Monoclinic ZrSnS3Te from first principles

This crystal was modelled from Sn2S3Te (C2; itself made from SnS2 by substitution) by making a 2 + 2 superlattice of Sn and Zr (100) planes (on the ordered crystal's own axes).

How was it computed?
VASP relaxed the cell in r2SCAN, with PBE PAW potentials (S, Zr_sv, Sn_d, Te), a 450 eV cutoff, Gaussian smearing of 0.02 eV. That geometry also served for the hybrid PBE0@PBE (GPAW). A copy was also relaxed with PBEsol (VASP).

Computing times, on virtual CPUs of a shared server
Method | k-points | One run
r2SCAN (VASP) | 4×4×2 | not given
r2SCAN (GPAW) | 4×4×2 | 12 min on 8 CPUs
PBEsol (VASP) | 4×4×2 | not given
GLLB-SC (GPAW) | 4×4×2 | 4.2 min on 2 CPUs
PBE0@PBE (GPAW) | 2×2×1 | 45 s on 4 CPUs
One run is the wall time to compute the 12-atom cell from scratch, at fixed geometry with those k-points, plus any analysis of its bands, orbitals and charges, which differs between methods.

Spin-orbit coupling is left out of the properties listed below, though the crystal holds Te. The formation energy's elemental references include the S8 molecule.

Where are the atoms?
{"space_group": "P2 (No. 3)", "abc_angstrom": [6.208, 6.035, 10.596], "angles": [90, 93.31, 90], "sites": [["S", "2e", 0.0224, 0.6331, 0.2422], ["S", "2e", 0.4696, 0.1329, 0.2483], ["S", "1a", 0, 0.121, 0], ["S", "1d", 0.5, 0.6098, 0.5], ["Zr", "2e", 0.257, 0.3869, 0.3674], ["Sn", "2e", 0.2418, 0.8803, 0.124], ["Te", "1c", 0.5, 0.5942, 0], ["Te", "1b", 0, 0.1084, 0.5]]}

What does the calculation predict?
Band gap (eV): r2SCAN gives 1.51, PBE0@PBE gives 2.88, PBEsol gives 1.00
Formation energy (eV/atom): r2SCAN gives −0.796, PBEsol gives −0.606
Volume per atom (Å³): r2SCAN gives 33.03, PBEsol gives 30.45
Harmonic-mean electron mass (m_e): r2SCAN gives 0.639, PBEsol gives 0.470

In r2SCAN the gap is indirect; the valence edge is mainly Te p and S p; the conduction edge is mainly Zr d and Sn s.

What is known of its stability?
At 0 K, the machine-learned potential PET-OMAD-S finds no imaginary vibration in a supercell of 48 atoms.